Crystal record: Li3SbS3Te (R3m)

Li3SbS3Te was derived from Cu3NbS3Te (R3m) by replacing Cu by Li, then replacing Nb by Sb.

Method
Structure relaxed by r2SCAN in our DFT code. Also run on that structure: the hybrid HSE06 (our DFT code). Relaxed separately: PBEsol (our DFT code).

Computing times, on virtual CPUs of a shared AMD EPYC server
Method | k-points | One run
r2SCAN (our DFT code) | 4×4×4 | 40 s on 1 CPU
PBEsol (our DFT code) | 4×4×4 | 26 s on 1 CPU
DSH (VASP) | 3×3×3 | not given
HSE06 (our DFT code) | 3×3×3 | 58 s on 1 CPU
One run is the wall time to compute the 8-atom cell from scratch, at fixed geometry with those k-points, plus any analysis of its bands, orbitals and charges, which differs between methods. One run of DSH (VASP) leaves out the run for its permittivity. Semilocal runs correct the energies, forces and stresses of HSE06 (our DFT code) for a coarse k-mesh, and a single run's time leaves them out.

Spin-orbit coupling is left out of the properties listed below, though the crystal holds Sb and Te. The formation energy's elemental references include the S8 molecule. The HSE06 k-mesh is coarse, which can put its gap about 0.05 eV off.

Structure
The crystal is trigonal (R3m). Its primitive cell in POSCAR format:
Li3SbS3Te
1.0
4.6069 -2.6598 3.3166
0 5.3195 3.3166
-4.6069 -2.6598 3.3166
S Li Sb Te
3 3 1 1
Direct
0.9538 0.3605 0.9538
0.9538 0.9538 0.3605
0.3605 0.9538 0.9538
0.1506 0.6845 0.1506
0.1506 0.1506 0.6845
0.6845 0.1506 0.1506
0.1819 0.1819 0.1819
0.4487 0.4487 0.4487

Stability
At 0 K, r2SCAN finds no imaginary vibration at the zone centre.

Properties
Property | r2SCAN | HSE06 | PBEsol
Band gap (eV) | 2.02 | 2.61 | 1.59
Formation energy (eV/atom) | −0.845 | n/a | −0.688
Volume per atom (Å³) | 30.48 | n/a | 29.64
Mean static permittivity | 5.0 | n/a | 5.3
Bulk modulus (GPa) | n/a | n/a | 8
Harmonic-mean electron mass (m_e) | 0.623 | 0.592 | 0.594

In r2SCAN the gap is direct; the valence edge is mainly Te p and S p; the conduction edge is mainly S p, Te p and Sb s. The hybrid DSH in the program VASP disagrees on the band gap, giving 3.86 eV. The machine-learned potential SevenNet-0 disagrees on the volume per atom, giving 33.01 Å³. r2SCAN-L in the program VASP has no result, as it failed a test of convergence.